Relaxed structures: LiNbF6

In LiNbF6, every F atom was replaced by H, Cl or Br. Each began in the structure of LiNbF6, and the atoms and the lattice relaxed within its symmetry.

LiNbBr6 (R-3), relaxed in PBEsol (Quantum ESPRESSO):
{"group": "R-3", "cell": {"a": 6.516, "c": 17.678}, "sites": [["Br", "18f", 0.004, 0.3185, 0.9186], ["Li", "3b", 0, 0, 0.5], ["Nb", "3a", 0, 0, 0]]}
